Relaxed structures: Sr2GaVO6

One point defect at a time was put into Sr2GaVO6: V vacancy; Ga-on-V antisite. The perfect cell has 40 atoms. Its lattice was held, and the atoms relaxed.

Sr2GaVO6 (Fm-3m), relaxed in PBE:
{"group": "Fm-3m", "cell": {"a": 7.771}, "sites": [["Ga", "4a", 0, 0, 0], ["O", "24e", 0, 0, 0.2567], ["Sr", "8c", 0.25, 0.25, 0.25], ["V", "4b", 0, 0, 0.5]]}

A neutral V vacancy in Sr2GaVO6 (Fm-3m), 40-atom cell, spin-polarized, relaxed in PBE:
{"group": "Pm-3m", "cell": {"a": 7.771}, "sites": [["Ga", "1a", 0, 0, 0], ["Ga", "3c", 0, 0.5, 0.5], ["O", "6e", 0, 0, 0.2572], ["O", "6f", 0.239, 0.5, 0.5], ["O", "12h", 0, 0.2404, 0.5], ["Sr", "8g", 0.2595, 0.2595, 0.2595], ["V", "3d", 0, 0, 0.5]]}

A neutral Ga-on-V antisite in Sr2GaVO6 (Fm-3m), 40-atom cell, spin-polarized, relaxed in PBE:
{"group": "Pm-3m", "cell": {"a": 7.771}, "sites": [["Ga", "1a", 0, 0, 0], ["Ga", "1b", 0.5, 0.5, 0.5], ["Ga", "3c", 0, 0.5, 0.5], ["O", "6e", 0, 0, 0.2561], ["O", "6f", 0.2458, 0.5, 0.5], ["O", "12h", 0, 0.2409, 0.5], ["Sr", "8g", 0.253, 0.253, 0.253], ["V", "3d", 0, 0, 0.5]]}
